Orthorhombic Mo2In3Sb from first principles

This crystal was modelled from MoSn2 (I4/mcm) by replacing 25% of the Sn by Pb in an ordered pattern, then replacing Pb by Sb, then replacing Sn by In.

Method
The geometry is from r2SCAN (our DFT code, 500 eV cutoff) under symmetry constraints. Values from the hybrid HSE06 (our DFT code), PBEsol (our DFT code) and the machine-learned potential PET-OMat-S follow a separate relaxation.

Computing times, on virtual CPUs of a shared AMD EPYC server
Method | k-points | One run
r2SCAN (our DFT code) | 8×8×8 | 81 s on 1 CPU
PBEsol (our DFT code) | 8×8×8 | 65 s on 1 CPU
rSCAN (VASP) | 8×8×8 | not given
HSE06 (our DFT code) | 7×7×7 | 64 s on 6 CPUs
HISS (our DFT code) | 7×7×7 | 75 s on 6 CPUs
PET-OMat-S | n/a | under 1 s on 1 CPU
PBEsol+DMFT (w2dynamics) | 8×8×8 | not given
One run is the wall time to compute the 6-atom cell from scratch, at fixed geometry with those k-points, plus any analysis of its bands, orbitals and charges, which differs between methods. DMFT's k-points and times are for primitive cells, which can have fewer atoms, and one run covers its bands and all the iterations of its loop.

HSE06 tends to make a metal's bands too wide and its moments too large, so a GGA is often nearer to measurement. The density of states is a broadened average over interpolated bands, and can be 20% or more from the value at the Fermi level itself.

Properties
Formation energy (eV/atom): r2SCAN gives 0.114, HSE06 gives 0.120, PBEsol gives 0.126, PET-OMat-S gives 0.171
Volume per atom (Å³): r2SCAN gives 21.37, HSE06 gives 21.11, PBEsol gives 20.71, PET-OMat-S gives 21.60
Bulk modulus (GPa): HSE06 gives 102, PBEsol gives 105, PET-OMat-S gives 81
Density of states at E_F (states/eV per atom): r2SCAN gives 0.40, HSE06 gives 0.25, PBEsol gives 0.46
Shear modulus (GPa): HSE06 gives 63, PBEsol gives 54, PET-OMat-S gives 40
Debye temperature from elasticity (K): HSE06 gives 322, PBEsol gives 300, PET-OMat-S gives 259

It has no band gap in r2SCAN, and the states at the Fermi level are mainly Mo d. It has none in HSE06 or HISS either. Dynamical mean-field theory (PBEsol+DMFT in w2dynamics; U = 3.2 eV and J = 0.53 eV on Mo d; a static U of 2 eV on Sb p) describes the paramagnet at 600 K. Such results depend on U and J, and some true Mott insulators stay metals. The paramagnet is a Fermi liquid. It has a mass enhancement of 1.2 and no large unscreened d moment.

Stability
At 0 K, r2SCAN finds no imaginary vibration at the zone centre. In r2SCAN it is unstable against its elements.

Structure
The crystal is orthorhombic, Fmm2 (No. 42), with a = 5.486 Å, b = 9.550 Å, c = 9.788 Å. Its sites are Mo 8b (1/4, 1/4, 0.249); Sb 4a (0, 0, 0.342); In 4a (0, 0, 0.658), 8c (0, 0.186, 0.001).